Relaxed structures: ScCuZnAl

In ScCuZnAl, every Cu atom was replaced by Ni or Ag. Each began in the structure of ScCuZnAl, and the atoms and the lattice relaxed within its symmetry.

ScCuZnAl (F-43m), relaxed in LDA (Quantum ESPRESSO):
{"group": "F-43m", "cell": {"a": 6.133}, "sites": [["Al", "4b", 0, 0, 0.5], ["Cu", "4c", 0.25, 0.25, 0.25], ["Sc", "4a", 0, 0, 0], ["Zn", "4d", 0.25, 0.25, 0.75]]}

ScCuZnAl (F-43m), relaxed in r2SCAN+rVV10 (our DFT code):
{"group": "F-43m", "cell": {"a": 6.229}, "sites": [["Al", "4b", 0, 0, 0.5], ["Cu", "4c", 0.25, 0.25, 0.25], ["Sc", "4a", 0, 0, 0], ["Zn", "4d", 0.25, 0.25, 0.75]]}

ScCuZnAl (F-43m), relaxed in mBEEF (VASP):
{"group": "F-43m", "cell": {"a": 6.268}, "sites": [["Al", "4b", 0, 0, 0.5], ["Cu", "4c", 0.25, 0.25, 0.25], ["Sc", "4a", 0, 0, 0], ["Zn", "4d", 0.25, 0.25, 0.75]]}

ScCuZnAl (F-43m), relaxed in HSE06 (our DFT code):
{"group": "F-43m", "cell": {"a": 6.298}, "sites": [["Al", "4b", 0, 0, 0.5], ["Cu", "4c", 0.25, 0.25, 0.25], ["Sc", "4a", 0, 0, 0], ["Zn", "4d", 0.25, 0.25, 0.75]]}

ScCuZnAl (F-43m), relaxed in HSE12 (our DFT code):
{"group": "F-43m", "cell": {"a": 6.295}, "sites": [["Al", "4b", 0, 0, 0.5], ["Cu", "4c", 0.25, 0.25, 0.25], ["Sc", "4a", 0, 0, 0], ["Zn", "4d", 0.25, 0.25, 0.75]]}

ScNiZnAl (F-43m), relaxed in PBEsol (our DFT code):
{"group": "F-43m", "cell": {"a": 6.133}, "sites": [["Al", "4b", 0, 0, 0.5], ["Ni", "4c", 0.25, 0.25, 0.25], ["Sc", "4a", 0, 0, 0], ["Zn", "4d", 0.25, 0.25, 0.75]]}

ScNiZnAl (F-43m), relaxed in LDA (Quantum ESPRESSO):
{"group": "F-43m", "cell": {"a": 6.058}, "sites": [["Al", "4b", 0, 0, 0.5], ["Ni", "4c", 0.25, 0.25, 0.25], ["Sc", "4a", 0, 0, 0], ["Zn", "4d", 0.25, 0.25, 0.75]]}

ScNiZnAl (F-43m), relaxed in r2SCAN+rVV10 (our DFT code):
{"group": "F-43m", "cell": {"a": 6.145}, "sites": [["Al", "4b", 0, 0, 0.5], ["Ni", "4c", 0.25, 0.25, 0.25], ["Sc", "4a", 0, 0, 0], ["Zn", "4d", 0.25, 0.25, 0.75]]}

ScNiZnAl (F-43m), relaxed in mBEEF (VASP):
{"group": "F-43m", "cell": {"a": 6.175}, "sites": [["Al", "4b", 0, 0, 0.5], ["Ni", "4c", 0.25, 0.25, 0.25], ["Sc", "4a", 0, 0, 0], ["Zn", "4d", 0.25, 0.25, 0.75]]}

ScNiZnAl (F-43m), relaxed in HSE06 (our DFT code):
{"group": "F-43m", "cell": {"a": 6.191}, "sites": [["Al", "4b", 0, 0, 0.5], ["Ni", "4c", 0.25, 0.25, 0.25], ["Sc", "4a", 0, 0, 0], ["Zn", "4d", 0.25, 0.25, 0.75]]}

ScNiZnAl (F-43m), relaxed in HSE12 (our DFT code):
{"group": "F-43m", "cell": {"a": 6.185}, "sites": [["Al", "4b", 0, 0, 0.5], ["Ni", "4c", 0.25, 0.25, 0.25], ["Sc", "4a", 0, 0, 0], ["Zn", "4d", 0.25, 0.25, 0.75]]}

ScAgZnAl (F-43m), relaxed in PBEsol (our DFT code):
{"group": "F-43m", "cell": {"a": 6.426}, "sites": [["Ag", "4c", 0.25, 0.25, 0.25], ["Al", "4b", 0, 0, 0.5], ["Sc", "4a", 0, 0, 0], ["Zn", "4d", 0.25, 0.25, 0.75]]}

ScAgZnAl (F-43m), relaxed in LDA (Quantum ESPRESSO):
{"group": "F-43m", "cell": {"a": 6.347}, "sites": [["Ag", "4c", 0.25, 0.25, 0.25], ["Al", "4b", 0, 0, 0.5], ["Sc", "4a", 0, 0, 0], ["Zn", "4d", 0.25, 0.25, 0.75]]}

ScAgZnAl (F-43m), relaxed in r2SCAN+rVV10 (our DFT code):
{"group": "F-43m", "cell": {"a": 6.443}, "sites": [["Ag", "4c", 0.25, 0.25, 0.25], ["Al", "4b", 0, 0, 0.5], ["Sc", "4a", 0, 0, 0], ["Zn", "4d", 0.25, 0.25, 0.75]]}

ScAgZnAl (F-43m), relaxed in mBEEF (VASP):
{"group": "F-43m", "cell": {"a": 6.477}, "sites": [["Ag", "4c", 0.25, 0.25, 0.25], ["Al", "4b", 0, 0, 0.5], ["Sc", "4a", 0, 0, 0], ["Zn", "4d", 0.25, 0.25, 0.75]]}

ScAgZnAl (F-43m), relaxed in HSE06 (our DFT code):
{"group": "F-43m", "cell": {"a": 6.505}, "sites": [["Ag", "4c", 0.25, 0.25, 0.25], ["Al", "4b", 0, 0, 0.5], ["Sc", "4a", 0, 0, 0], ["Zn", "4d", 0.25, 0.25, 0.75]]}

ScAgZnAl (F-43m), relaxed in HSE12 (our DFT code):
{"group": "F-43m", "cell": {"a": 6.5}, "sites": [["Ag", "4c", 0.25, 0.25, 0.25], ["Al", "4b", 0, 0, 0.5], ["Sc", "4a", 0, 0, 0], ["Zn", "4d", 0.25, 0.25, 0.75]]}

ScAgZnAl (F-43m), held on the lattice of ScCuZnAl, relaxed in r2SCAN (our DFT code):
{"group": "F-43m", "cell": {"a": 6.248}, "sites": [["Ag", "4c", 0.25, 0.25, 0.25], ["Al", "4b", 0, 0, 0.5], ["Sc", "4a", 0, 0, 0], ["Zn", "4d", 0.25, 0.25, 0.75]]}

ScAgZnAl (F-43m), held on the lattice of ScCuZnAl, relaxed in PBEsol (our DFT code):
{"group": "F-43m", "cell": {"a": 6.215}, "sites": [["Ag", "4c", 0.25, 0.25, 0.25], ["Al", "4b", 0, 0, 0.5], ["Sc", "4a", 0, 0, 0], ["Zn", "4d", 0.25, 0.25, 0.75]]}

ScAgZnAl (F-43m), held on the lattice of ScCuZnAl, relaxed in LDA (Quantum ESPRESSO):
{"group": "F-43m", "cell": {"a": 6.133}, "sites": [["Ag", "4c", 0.25, 0.25, 0.25], ["Al", "4b", 0, 0, 0.5], ["Sc", "4a", 0, 0, 0], ["Zn", "4d", 0.25, 0.25, 0.75]]}

ScAgZnAl (F-43m), held on the lattice of ScCuZnAl, relaxed in r2SCAN+rVV10 (our DFT code):
{"group": "F-43m", "cell": {"a": 6.229}, "sites": [["Ag", "4c", 0.25, 0.25, 0.25], ["Al", "4b", 0, 0, 0.5], ["Sc", "4a", 0, 0, 0], ["Zn", "4d", 0.25, 0.25, 0.75]]}

ScAgZnAl (F-43m), held on the lattice of ScCuZnAl, relaxed in mBEEF (VASP):
{"group": "F-43m", "cell": {"a": 6.268}, "sites": [["Ag", "4c", 0.25, 0.25, 0.25], ["Al", "4b", 0, 0, 0.5], ["Sc", "4a", 0, 0, 0], ["Zn", "4d", 0.25, 0.25, 0.75]]}

ScAgZnAl (F-43m), held on the lattice of ScCuZnAl, relaxed in HSE06 (our DFT code):
{"group": "F-43m", "cell": {"a": 6.298}, "sites": [["Ag", "4c", 0.25, 0.25, 0.25], ["Al", "4b", 0, 0, 0.5], ["Sc", "4a", 0, 0, 0], ["Zn", "4d", 0.25, 0.25, 0.75]]}

ScAgZnAl (F-43m), held on the lattice of ScCuZnAl, relaxed in HSE12 (our DFT code):
{"group": "F-43m", "cell": {"a": 6.295}, "sites": [["Ag", "4c", 0.25, 0.25, 0.25], ["Al", "4b", 0, 0, 0.5], ["Sc", "4a", 0, 0, 0], ["Zn", "4d", 0.25, 0.25, 0.75]]}
